Relaxed structures: TaNb4VC3

In TaNb4VC3, one C atom in 12 (next to 3 Nb and 3 V) was replaced by N, O or Si. All runs used one cell of 36 atoms, in which the atoms and the lattice relaxed.

TaNb4VC3 (P3m1), relaxed in BEEF-vdW (VASP):
{"group": "P3m1", "cell": {"a": 3.103, "c": 14.707}, "sites": [["C", "1a", 0, 0, 0.0058], ["C", "1a", 0, 0, 0.3237], ["C", "1a", 0, 0, 0.6661], ["Nb", "1b", "1/3", "2/3", 0.5798], ["Nb", "1b", "1/3", "2/3", 0.9201], ["Nb", "1c", "2/3", "1/3", 0.0912], ["Nb", "1c", "2/3", "1/3", 0.4102], ["Ta", "1c", "2/3", "1/3", 0.7515], ["V", "1b", "1/3", "2/3", 0.2516]]}

TaNb4VC3 (P3m1), relaxed in r2SCAN+rVV10 (our DFT code):
{"group": "P3m1", "cell": {"a": 3.091, "c": 14.648}, "sites": [["C", "1b", "1/3", "2/3", 0.0057], ["C", "1b", "1/3", "2/3", 0.3233], ["C", "1b", "1/3", "2/3", 0.6666], ["Nb", "1a", 0, 0, 0.0914], ["Nb", "1a", 0, 0, 0.4105], ["Nb", "1c", "2/3", "1/3", 0.5798], ["Nb", "1c", "2/3", "1/3", 0.9197], ["Ta", "1a", 0, 0, 0.7516], ["V", "1c", "2/3", "1/3", 0.2514]]}

N substituting for C (next to 3 Nb and 3 V) in TaNb4VC3 (P3m1), 1 in 12, relaxed in r2SCAN (our DFT code):
{"group": "P3m1", "cell": {"a": 6.194, "c": 14.641}, "sites": [["C", "1a", 0, 0, 0.3338], ["C", "1a", 0, 0, 0.9939], ["C", "3d", 0, 0.5, 0.9938], ["C", "3d", 0.5, 0, 0.3338], ["C", "3d", 0.5001, 0.0002, 0.6769], ["N", "1a", 0, 0, 0.6764], ["Nb", "1b", "1/3", "2/3", 0.5903], ["Nb", "1b", "1/3", "2/3", 0.9078], ["Nb", "1c", "2/3", "1/3", 0.0798], ["Nb", "1c", "2/3", "1/3", 0.421], ["Nb", "3d", 0.1666, 0.3332, 0.4206], ["Nb", "3d", 0.1667, 0.3334, 0.0798], ["Nb", "3d", 0.3333, 0.1666, 0.9082], ["Nb", "3d", 0.3336, 0.1668, 0.5905], ["Ta", "1b", "1/3", "2/3", 0.2488], ["Ta", "3d", 0.3334, 0.1667, 0.2488], ["V", "1c", "2/3", "1/3", 0.7482], ["V", "3d", 0.1654, 0.3308, 0.7475]]}

N substituting for C (next to 3 Nb and 3 V) in TaNb4VC3 (P3m1), 1 in 12, relaxed in PBEsol (our DFT code):
{"group": "P3m1", "cell": {"a": 6.154, "c": 14.547}, "sites": [["C", "1a", 0, 0, 0.3343], ["C", "1a", 0, 0, 0.9938], ["C", "3d", 0, 0.5, 0.9937], ["C", "3d", 0.5, 0, 0.3342], ["C", "3d", 0.5, 0.0001, 0.6768], ["N", "1a", 0, 0, 0.6764], ["Nb", "1b", "1/3", "2/3", 0.5906], ["Nb", "1b", "1/3", "2/3", 0.9078], ["Nb", "1c", "2/3", "1/3", 0.0794], ["Nb", "1c", "2/3", "1/3", 0.421], ["Nb", "3d", 0.1666, 0.3333, 0.4207], ["Nb", "3d", 0.1667, 0.3334, 0.0794], ["Nb", "3d", 0.3332, 0.1666, 0.9081], ["Nb", "3d", 0.3334, 0.1667, 0.5909], ["Ta", "1b", "1/3", "2/3", 0.2489], ["Ta", "3d", 0.3334, 0.1667, 0.2489], ["V", "1c", "2/3", "1/3", 0.7482], ["V", "3d", 0.1652, 0.3304, 0.7472]]}

N substituting for C (next to 3 Nb and 3 V) in TaNb4VC3 (P3m1), 1 in 12, relaxed in BEEF-vdW (VASP):
{"group": "P3m1", "cell": {"a": 6.206, "c": 14.672}, "sites": [["C", "1a", 0, 0, 0.3342], ["C", "1a", 0, 0, 0.9939], ["C", "3d", 0, 0.5, 0.9938], ["C", "3d", 0.5, 0, 0.3342], ["C", "3d", 0.5001, 0.0001, 0.6765], ["N", "1a", 0, 0, 0.6762], ["Nb", "1b", "1/3", "2/3", 0.5903], ["Nb", "1b", "1/3", "2/3", 0.908], ["Nb", "1c", "2/3", "1/3", 0.0796], ["Nb", "1c", "2/3", "1/3", 0.421], ["Nb", "3d", 0.1666, 0.3332, 0.4206], ["Nb", "3d", 0.1667, 0.3334, 0.0796], ["Nb", "3d", 0.3333, 0.1666, 0.9083], ["Nb", "3d", 0.3338, 0.1669, 0.5904], ["Ta", "1b", "1/3", "2/3", 0.2487], ["Ta", "3d", 0.3334, 0.1667, 0.2487], ["V", "1c", "2/3", "1/3", 0.7483], ["V", "3d", 0.1657, 0.3313, 0.7476]]}

N substituting for C (next to 3 Nb and 3 V) in TaNb4VC3 (P3m1), 1 in 12, relaxed in r2SCAN+rVV10 (our DFT code):
{"group": "P3m1", "cell": {"a": 6.181, "c": 14.611}, "sites": [["C", "1a", 0, 0, 0.3338], ["C", "1a", 0, 0, 0.9939], ["C", "3d", 0, 0.5, 0.9938], ["C", "3d", 0.5, 0, 0.3338], ["C", "3d", 0.5001, 0.0002, 0.6769], ["N", "1a", 0, 0, 0.6765], ["Nb", "1b", "1/3", "2/3", 0.5901], ["Nb", "1b", "1/3", "2/3", 0.9076], ["Nb", "1c", "2/3", "1/3", 0.08], ["Nb", "1c", "2/3", "1/3", 0.4211], ["Nb", "3d", 0.1666, 0.3332, 0.4207], ["Nb", "3d", 0.1667, 0.3334, 0.08], ["Nb", "3d", 0.3333, 0.1666, 0.908], ["Nb", "3d", 0.3335, 0.1668, 0.5903], ["Ta", "1b", "1/3", "2/3", 0.2486], ["Ta", "3d", 0.3334, 0.1667, 0.2487], ["V", "1c", "2/3", "1/3", 0.7485], ["V", "3d", 0.1654, 0.3308, 0.7477]]}

N substituting for C (next to 3 Nb and 3 V) in TaNb4VC3 (P3m1), 1 in 12, relaxed in HSE06 (our DFT code):
{"group": "P3m1", "cell": {"a": 6.161, "c": 14.57}, "sites": [["C", "1a", 0, 0, 0.3345], ["C", "1a", 0, 0, 0.9934], ["C", "3d", 0.5, 0, 0.3345], ["C", "3d", 0.5, 0, 0.9932], ["C", "3d", 0.5001, 0.0002, 0.6776], ["N", "1a", 0, 0, 0.6768], ["Nb", "1b", "1/3", "2/3", 0.591], ["Nb", "1b", "1/3", "2/3", 0.9074], ["Nb", "1c", "2/3", "1/3", 0.079], ["Nb", "1c", "2/3", "1/3", 0.421], ["Nb", "3d", 0.1666, 0.3332, 0.4207], ["Nb", "3d", 0.1667, 0.3334, 0.0789], ["Nb", "3d", 0.3333, 0.1666, 0.9079], ["Nb", "3d", 0.3335, 0.1667, 0.5911], ["Ta", "1b", "1/3", "2/3", 0.249], ["Ta", "3d", 0.3333, 0.1667, 0.249], ["V", "1c", "2/3", "1/3", 0.7479], ["V", "3d", 0.1653, 0.3307, 0.747]]}

O substituting for C (next to 3 Nb and 3 V) in TaNb4VC3 (P3m1), 1 in 12, relaxed in r2SCAN (our DFT code):
{"group": "P3m1", "cell": {"a": 6.199, "c": 14.625}, "sites": [["C", "1a", 0, 0, 0.3338], ["C", "1a", 0, 0, 0.9938], ["C", "3d", 0, 0.5, 0.3338], ["C", "3d", 0.5, 0.0001, 0.9938], ["C", "3d", 0.5002, 0.0005, 0.6769], ["Nb", "1b", "1/3", "2/3", 0.5905], ["Nb", "1b", "1/3", "2/3", 0.907], ["Nb", "1c", "2/3", "1/3", 0.0799], ["Nb", "1c", "2/3", "1/3", 0.4212], ["Nb", "3d", 0.1665, 0.333, 0.4205], ["Nb", "3d", 0.1667, 0.3334, 0.0796], ["Nb", "3d", 0.3334, 0.1667, 0.9082], ["Nb", "3d", 0.3377, 0.1689, 0.5899], ["O", "1a", 0, 0, 0.6773], ["Ta", "1b", "1/3", "2/3", 0.2488], ["Ta", "3d", 0.3334, 0.1667, 0.2489], ["V", "1c", "2/3", "1/3", 0.7481], ["V", "3d", 0.1692, 0.3383, 0.7483]]}

O substituting for C (next to 3 Nb and 3 V) in TaNb4VC3 (P3m1), 1 in 12, relaxed in PBEsol (our DFT code):
{"group": "P3m1", "cell": {"a": 6.158, "c": 14.53}, "sites": [["C", "1a", 0, 0, 0.3342], ["C", "1a", 0, 0, 0.9936], ["C", "3d", 0, 0.5, 0.3342], ["C", "3d", 0.5, 0.0001, 0.9936], ["C", "3d", 0.5002, 0.0004, 0.6769], ["Nb", "1b", "1/3", "2/3", 0.5907], ["Nb", "1b", "1/3", "2/3", 0.9072], ["Nb", "1c", "2/3", "1/3", 0.0794], ["Nb", "1c", "2/3", "1/3", 0.4213], ["Nb", "3d", 0.1665, 0.333, 0.4206], ["Nb", "3d", 0.1667, 0.3334, 0.0792], ["Nb", "3d", 0.3333, 0.1667, 0.9081], ["Nb", "3d", 0.3373, 0.1686, 0.5904], ["O", "1a", 0, 0, 0.6776], ["Ta", "1b", "1/3", "2/3", 0.2489], ["Ta", "3d", 0.3334, 0.1667, 0.2489], ["V", "1c", "2/3", "1/3", 0.748], ["V", "3d", 0.1687, 0.3374, 0.7478]]}

O substituting for C (next to 3 Nb and 3 V) in TaNb4VC3 (P3m1), 1 in 12, relaxed in BEEF-vdW (VASP):
{"group": "P3m1", "cell": {"a": 6.212, "c": 14.661}, "sites": [["C", "1a", 0, 0, 0.3341], ["C", "1a", 0, 0, 0.9938], ["C", "3d", 0.0001, 0.5, 0.3341], ["C", "3d", 0.5, 0.0001, 0.9939], ["C", "3d", 0.5003, 0.0006, 0.6766], ["Nb", "1b", "1/3", "2/3", 0.5904], ["Nb", "1b", "1/3", "2/3", 0.9074], ["Nb", "1c", "2/3", "1/3", 0.0796], ["Nb", "1c", "2/3", "1/3", 0.4211], ["Nb", "3d", 0.1665, 0.333, 0.4204], ["Nb", "3d", 0.1667, 0.3334, 0.0794], ["Nb", "3d", 0.3334, 0.1667, 0.9085], ["Nb", "3d", 0.3383, 0.1692, 0.5897], ["O", "1a", 0, 0, 0.6775], ["Ta", "1b", "1/3", "2/3", 0.2487], ["Ta", "3d", 0.3334, 0.1667, 0.2487], ["V", "1c", "2/3", "1/3", 0.7481], ["V", "3d", 0.1696, 0.3392, 0.7485]]}

O substituting for C (next to 3 Nb and 3 V) in TaNb4VC3 (P3m1), 1 in 12, relaxed in r2SCAN+rVV10 (our DFT code):
{"group": "P3m1", "cell": {"a": 6.186, "c": 14.595}, "sites": [["C", "1a", 0, 0, 0.3338], ["C", "1a", 0, 0, 0.9938], ["C", "3d", 0, 0.5, 0.3338], ["C", "3d", 0.5, 0.0001, 0.9938], ["C", "3d", 0.5003, 0.0005, 0.677], ["Nb", "1b", "1/3", "2/3", 0.5903], ["Nb", "1b", "1/3", "2/3", 0.9069], ["Nb", "1c", "2/3", "1/3", 0.08], ["Nb", "1c", "2/3", "1/3", 0.4213], ["Nb", "3d", 0.1665, 0.333, 0.4206], ["Nb", "3d", 0.1667, 0.3334, 0.0798], ["Nb", "3d", 0.3334, 0.1667, 0.908], ["Nb", "3d", 0.3375, 0.1688, 0.5897], ["O", "1a", 0, 0, 0.6774], ["Ta", "1b", "1/3", "2/3", 0.2486], ["Ta", "3d", 0.3334, 0.1667, 0.2487], ["V", "1c", "2/3", "1/3", 0.7483], ["V", "3d", 0.169, 0.338, 0.7485]]}

O substituting for C (next to 3 Nb and 3 V) in TaNb4VC3 (P3m1), 1 in 12, relaxed in HSE06 (our DFT code):
{"group": "P3m1", "cell": {"a": 6.169, "c": 14.539}, "sites": [["C", "1a", 0, 0, 0.3346], ["C", "1a", 0, 0, 0.9931], ["C", "3d", 0, 0.5, 0.3346], ["C", "3d", 0.5001, 0.0001, 0.9931], ["C", "3d", 0.5003, 0.0005, 0.6777], ["Nb", "1b", "1/3", "2/3", 0.5914], ["Nb", "1b", "1/3", "2/3", 0.9063], ["Nb", "1c", "2/3", "1/3", 0.0789], ["Nb", "1c", "2/3", "1/3", 0.4214], ["Nb", "3d", 0.1665, 0.3331, 0.4208], ["Nb", "3d", 0.1667, 0.3335, 0.0787], ["Nb", "3d", 0.3335, 0.1667, 0.9078], ["Nb", "3d", 0.3375, 0.1688, 0.5907], ["O", "1a", 0, 0, 0.6774], ["Ta", "1b", "1/3", "2/3", 0.249], ["Ta", "3d", 0.3334, 0.1667, 0.2491], ["V", "1c", "2/3", "1/3", 0.7479], ["V", "3d", 0.1688, 0.3376, 0.7476]]}

Si substituting for C (next to 3 Nb and 3 V) in TaNb4VC3 (P3m1), 1 in 12, relaxed in r2SCAN (our DFT code):
{"group": "P3m1", "cell": {"a": 6.255, "c": 14.705}, "sites": [["C", "1a", 0, 0, 0.3315], ["C", "1a", 0, 0, 0.9941], ["C", "3d", 0.0004, 0.5002, 0.3316], ["C", "3d", 0.5008, 0.0016, 0.6746], ["C", "3d", 0.5011, 0.0021, 0.9958], ["Nb", "1b", "1/3", "2/3", 0.5863], ["Nb", "1b", "1/3", "2/3", 0.9132], ["Nb", "1c", "2/3", "1/3", 0.0802], ["Nb", "1c", "2/3", "1/3", 0.4174], ["Nb", "3d", 0.1662, 0.3325, 0.0802], ["Nb", "3d", 0.1667, 0.3333, 0.4173], ["Nb", "3d", 0.3336, 0.1668, 0.9101], ["Nb", "3d", 0.3411, 0.1706, 0.5854], ["Si", "1a", 0, 0, 0.6932], ["Ta", "1b", "1/3", "2/3", 0.2479], ["Ta", "3d", 0.3336, 0.1668, 0.2476], ["V", "1c", "2/3", "1/3", 0.7464], ["V", "3d", 0.1894, 0.3789, 0.754]]}

Si substituting for C (next to 3 Nb and 3 V) in TaNb4VC3 (P3m1), 1 in 12, relaxed in PBEsol (our DFT code):
{"group": "P3m1", "cell": {"a": 6.216, "c": 14.594}, "sites": [["C", "1a", 0, 0, 0.3318], ["C", "1a", 0, 0, 0.9938], ["C", "3d", 0.0004, 0.5002, 0.332], ["C", "3d", 0.5012, 0.0024, 0.6739], ["C", "3d", 0.5013, 0.0026, 0.9954], ["Nb", "1b", "1/3", "2/3", 0.5864], ["Nb", "1b", "1/3", "2/3", 0.9133], ["Nb", "1c", "2/3", "1/3", 0.0796], ["Nb", "1c", "2/3", "1/3", 0.4177], ["Nb", "3d", 0.1662, 0.3323, 0.0796], ["Nb", "3d", 0.1665, 0.333, 0.4172], ["Nb", "3d", 0.3334, 0.1667, 0.9098], ["Nb", "3d", 0.3396, 0.1698, 0.5861], ["Si", "1a", 0, 0, 0.6969], ["Ta", "1b", "1/3", "2/3", 0.248], ["Ta", "3d", 0.3339, 0.1669, 0.2477], ["V", "1c", "2/3", "1/3", 0.7455], ["V", "3d", 0.1922, 0.3844, 0.754]]}

Si substituting for C (next to 3 Nb and 3 V) in TaNb4VC3 (P3m1), 1 in 12, relaxed in BEEF-vdW (VASP):
{"group": "P3m1", "cell": {"a": 6.268, "c": 14.731}, "sites": [["C", "1a", 0, 0, 0.3318], ["C", "1a", 0, 0, 0.994], ["C", "3d", 0.0005, 0.5002, 0.332], ["C", "3d", 0.5011, 0.0022, 0.674], ["C", "3d", 0.5012, 0.0024, 0.9957], ["Nb", "1b", "1/3", "2/3", 0.5864], ["Nb", "1b", "1/3", "2/3", 0.9136], ["Nb", "1c", "2/3", "1/3", 0.0798], ["Nb", "1c", "2/3", "1/3", 0.4175], ["Nb", "3d", 0.1662, 0.3323, 0.0799], ["Nb", "3d", 0.1666, 0.3332, 0.4173], ["Nb", "3d", 0.3335, 0.1667, 0.9101], ["Nb", "3d", 0.3405, 0.1703, 0.5855], ["Si", "1a", 0, 0, 0.6948], ["Ta", "1b", "1/3", "2/3", 0.2478], ["Ta", "3d", 0.3337, 0.1669, 0.2475], ["V", "1c", "2/3", "1/3", 0.746], ["V", "3d", 0.1907, 0.3815, 0.7543]]}

Si substituting for C (next to 3 Nb and 3 V) in TaNb4VC3 (P3m1), 1 in 12, relaxed in r2SCAN+rVV10 (our DFT code):
{"group": "P3m1", "cell": {"a": 6.242, "c": 14.673}, "sites": [["C", "1a", 0, 0, 0.3315], ["C", "1a", 0, 0, 0.9941], ["C", "3d", 0.0004, 0.5002, 0.3316], ["C", "3d", 0.5008, 0.0016, 0.6746], ["C", "3d", 0.5011, 0.0021, 0.9957], ["Nb", "1b", "1/3", "2/3", 0.5862], ["Nb", "1b", "1/3", "2/3", 0.913], ["Nb", "1c", "2/3", "1/3", 0.0804], ["Nb", "1c", "2/3", "1/3", 0.4176], ["Nb", "3d", 0.1662, 0.3325, 0.0804], ["Nb", "3d", 0.1667, 0.3334, 0.4175], ["Nb", "3d", 0.3336, 0.1668, 0.9099], ["Nb", "3d", 0.341, 0.1705, 0.5852], ["Si", "1a", 0, 0, 0.6933], ["Ta", "1b", "1/3", "2/3", 0.2477], ["Ta", "3d", 0.3336, 0.1668, 0.2475], ["V", "1c", "2/3", "1/3", 0.7466], ["V", "3d", 0.1893, 0.3787, 0.7542]]}

Si substituting for C (next to 3 Nb and 3 V) in TaNb4VC3 (P3m1), 1 in 12, relaxed in HSE06 (our DFT code):
{"group": "P3m1", "cell": {"a": 6.219, "c": 14.662}, "sites": [["C", "1a", 0, 0, 0.3321], ["C", "1a", 0, 0, 0.9939], ["C", "3d", 0.0003, 0.5002, 0.3321], ["C", "3d", 0.5007, 0.0013, 0.6754], ["C", "3d", 0.501, 0.0019, 0.9956], ["Nb", "1b", "1/3", "2/3", 0.5867], ["Nb", "1b", "1/3", "2/3", 0.914], ["Nb", "1c", "2/3", "1/3", 0.0796], ["Nb", "1c", "2/3", "1/3", 0.4169], ["Nb", "3d", 0.1662, 0.3324, 0.0796], ["Nb", "3d", 0.1668, 0.3335, 0.417], ["Nb", "3d", 0.3339, 0.1669, 0.9103], ["Nb", "3d", 0.3421, 0.1711, 0.5851], ["Si", "1a", 0, 0, 0.6928], ["Ta", "1b", "1/3", "2/3", 0.248], ["Ta", "3d", 0.3335, 0.1668, 0.2478], ["V", "1c", "2/3", "1/3", 0.7464], ["V", "3d", 0.1886, 0.3772, 0.7537]]}
